Relaxed structures: HfZrTi2O8

A uniaxial stress strained HfZrTi2O8 along [001]. Positive strain is tensile. Indices refer to the conventional cell of the ordered crystal (Pm). The atoms and the rest of the lattice relaxed, so that the only stress is the imposed one.

HfZrTi2O8 (Pm), relaxed in PBEsol (VASP):
{"group": "Pm", "cell": {"a": 6.226, "b": 3.889, "c": 9.258, "beta": 90.03}, "sites": [["Hf", "1b", 0.0019, 0.5, 0.6378], ["O", "1a", 0.001, 0, 0.5791], ["O", "1a", 0.2358, 0, 0.256], ["O", "1a", 0.502, 0, 0.9097], ["O", "1a", 0.7584, 0, 0.2575], ["O", "1b", 0.2641, 0.5, 0.7522], ["O", "1b", 0.4967, 0.5, 0.075], ["O", "1b", 0.7437, 0.5, 0.7559], ["O", "1b", 0.9983, 0.5, 0.4131], ["Ti", "1a", 0.9981, 0, 0.3648], ["Ti", "1b", 0.5021, 0.5, 0.8611], ["Zr", "1a", 0.4979, 0, 0.138]]}

HfZrTi2O8 (Pm), -2% uniaxial strain along [001], relaxed in PBEsol (VASP):
{"group": "Pm", "cell": {"a": 6.302, "b": 3.907, "c": 9.073, "beta": 90.01}, "sites": [["Hf", "1b", 0.0017, 0.5, 0.6388], ["O", "1a", 0.001, 0, 0.5812], ["O", "1a", 0.2354, 0, 0.2552], ["O", "1a", 0.5014, 0, 0.9079], ["O", "1a", 0.759, 0, 0.2575], ["O", "1b", 0.2637, 0.5, 0.7524], ["O", "1b", 0.4982, 0.5, 0.0771], ["O", "1b", 0.7425, 0.5, 0.7553], ["O", "1b", 0.9988, 0.5, 0.4113], ["Ti", "1a", 0.9983, 0, 0.3639], ["Ti", "1b", 0.5017, 0.5, 0.8604], ["Zr", "1a", 0.4983, 0, 0.139]]}

HfZrTi2O8 (Pm), -1% uniaxial strain along [001], relaxed in PBEsol (VASP):
{"group": "Pm", "cell": {"a": 6.264, "b": 3.898, "c": 9.165, "beta": 90.02}, "sites": [["Hf", "1b", 0.0015, 0.5, 0.6383], ["O", "1a", 0.0008, 0, 0.5801], ["O", "1a", 0.2359, 0, 0.2556], ["O", "1a", 0.5014, 0, 0.9088], ["O", "1a", 0.759, 0, 0.2575], ["O", "1b", 0.2634, 0.5, 0.7525], ["O", "1b", 0.4981, 0.5, 0.076], ["O", "1b", 0.7426, 0.5, 0.7554], ["O", "1b", 0.9988, 0.5, 0.4122], ["Ti", "1a", 0.9985, 0, 0.3644], ["Ti", "1b", 0.5016, 0.5, 0.8608], ["Zr", "1a", 0.4984, 0, 0.1385]]}

HfZrTi2O8 (Pm), +1% uniaxial strain along [001], relaxed in PBEsol (VASP):
{"group": "Pm", "cell": {"a": 6.188, "b": 3.879, "c": 9.35, "beta": 90.03}, "sites": [["Hf", "1b", 0.0016, 0.5, 0.6373], ["O", "1a", 0.001, 0, 0.5781], ["O", "1a", 0.2365, 0, 0.2563], ["O", "1a", 0.5018, 0, 0.9105], ["O", "1a", 0.7586, 0, 0.2574], ["O", "1b", 0.2634, 0.5, 0.7526], ["O", "1b", 0.497, 0.5, 0.0741], ["O", "1b", 0.7433, 0.5, 0.7557], ["O", "1b", 0.9984, 0.5, 0.414], ["Ti", "1a", 0.9984, 0, 0.3651], ["Ti", "1b", 0.5018, 0.5, 0.8615], ["Zr", "1a", 0.4982, 0, 0.1375]]}

HfZrTi2O8 (Pm), +2% uniaxial strain along [001], relaxed in PBEsol (VASP):
{"group": "Pm", "cell": {"a": 6.151, "b": 3.87, "c": 9.443, "beta": 90.03}, "sites": [["Hf", "1b", 0.0016, 0.5, 0.6368], ["O", "1a", 0.0011, 0, 0.5771], ["O", "1a", 0.2368, 0, 0.2566], ["O", "1a", 0.502, 0, 0.9113], ["O", "1a", 0.7585, 0, 0.2574], ["O", "1b", 0.263, 0.5, 0.7529], ["O", "1b", 0.4967, 0.5, 0.0732], ["O", "1b", 0.7434, 0.5, 0.7556], ["O", "1b", 0.9983, 0.5, 0.4148], ["Ti", "1a", 0.9984, 0, 0.3655], ["Ti", "1b", 0.5017, 0.5, 0.8619], ["Zr", "1a", 0.4983, 0, 0.1371]]}

HfZrTi2O8 (Pm), +2% uniaxial strain along [001], other dimensions held, relaxed in PBEsol (VASP):
{"group": "Pm", "cell": {"a": 6.226, "b": 3.889, "c": 9.443, "beta": 90.03}, "sites": [["Hf", "1b", 0.0007, 0.5, 0.6375], ["O", "1a", 0.001, 0, 0.5774], ["O", "1a", 0.2376, 0, 0.2566], ["O", "1a", 0.5012, 0, 0.9119], ["O", "1a", 0.7604, 0, 0.2568], ["O", "1b", 0.2616, 0.5, 0.7535], ["O", "1b", 0.4983, 0.5, 0.0734], ["O", "1b", 0.7409, 0.5, 0.7542], ["O", "1b", 0.999, 0.5, 0.4154], ["Ti", "1a", 0.9993, 0, 0.3646], ["Ti", "1b", 0.5009, 0.5, 0.8609], ["Zr", "1a", 0.4992, 0, 0.1378]]}
